Crystal record: RbV4O9 (Ama2)

The starting structure is that of KCoP3O9 (P-6c2), with P replaced by V, K replaced by Rb, and Co replaced by V.

VASP relaxed the atoms and the lattice in PBE+U, with PBE PAW potentials (O, V_pv, Rb_sv), a 520 eV cutoff, Gaussian smearing of 0.05 eV, U = 3.25 eV on V d and 4×4×2 k-points along the computed cell's own vectors. r2SCAN was run once at that geometry, with no U, from the same starting spins. The spins are collinear and spin–orbit coupling is left out, so no moment has an orbital part. An atom's moment is the part within a sphere round it, so the atoms' moments needn't add up to the cell's. In a test, such moments on V to Ni lay typically 0.2 to 0.4 μB from measured ordered moments.

Computing times, on virtual CPUs of a shared Intel Xeon server
Method | k-points | Work | Runs | Total CPU time
PBE+U (VASP) | 4×4×2 | 1 cell of 28 atoms, relaxed | 20 | 43 h
r2SCAN (VASP) | 4×4×2 | 1 cell of 28 atoms, fixed geometry | 1 | 3.7 h
A total includes any relaxation, mostly from another method's geometry, and further runs for band edges, spin states, other properties or references, whose cells and meshes can differ.

The PBE+U formation energy is against the pure elements, each relaxed by the same method but with no U on V. It includes the fitted corrections of Wang et al. (2021) that the Materials Project uses: −0.687 eV for each O and −1.700 eV for each V. In a test on known compounds, such values lay typically 0.05 eV per atom from measured enthalpies, and over 0.18 in one case of ten. It doesn't show whether the crystal is stable against other compounds.

The crystal is orthorhombic, Ama2 (No. 40), with a = 10.426 Å, b = 7.235 Å, c = 12.691 Å. These and the sites are of the conventional cell, and the computed one has 28 atoms.

Element | Site | Position | Spin moment in PBE+U (μB) | Spin moment in r2SCAN (μB)
O | 4b | 3/4, 0.0682, 0.1234 | −0.02 | −0.03
O | 4b | 1/4, 0.3302, 0.4024 | −0.01 | −0.01
O | 4b | 1/4, 0.2170, 0.9628 | −0.02 | −0.02
O | 8c | 0.1156, 0.1104, 0.5530 | −0.03 | −0.03
O | 8c | 0.1143, 0.1104, 0.7825 | −0.02 | −0.02
O | 8c | 0.1059, 0.2716, 0.1661 | −0.07 | −0.08
V | 4b | 1/4, 0.2423, 0.5368 | 0.16 | 0.25
V | 4b | 1/4, 0.0671, 0.8540 | 0.14 | 0.21
V | 4b | 1/4, 0.1938, 0.1126 | 1.01 | 0.94
V | 4a | 0, 0, 0.6672 | 1.82 | 1.74
Rb | 4a | 0, 0, 0.3323 | 0.00 | 0.00

Property | Method and value
Net spin moment of the 28-atom cell | PBE+U gives 6.00 μB, r2SCAN gives 6.00 μB
Formation energy | PBE+U gives −2.435 eV/atom
Volume | PBE+U gives 17.10 Å³ per atom

In PBE+U the state given has parallel spins, and a gap at the computed k-points. Its spins started with sizes of 3 μB on V. The crystal was first relaxed from a start with parallel spins, and two other patterns of signs were then tried at that geometry. Both ended with much the same moments as the first. An order that wasn't tried may lie lower. While the symmetry was kept, the lowest of these states had partly filled d levels and no gap. So it was relaxed again with no symmetry, which lets the d orbitals fill otherwise. That lowered it by 29 meV per atom, and gave the structure and values here. The orders weren't compared again. Any distortions of under 0.02 Å were then averaged out. The crystal started in the space group P-6c2 and ended in Ama2. That change may belong to this one state at 0 K, and need not be seen in a sample.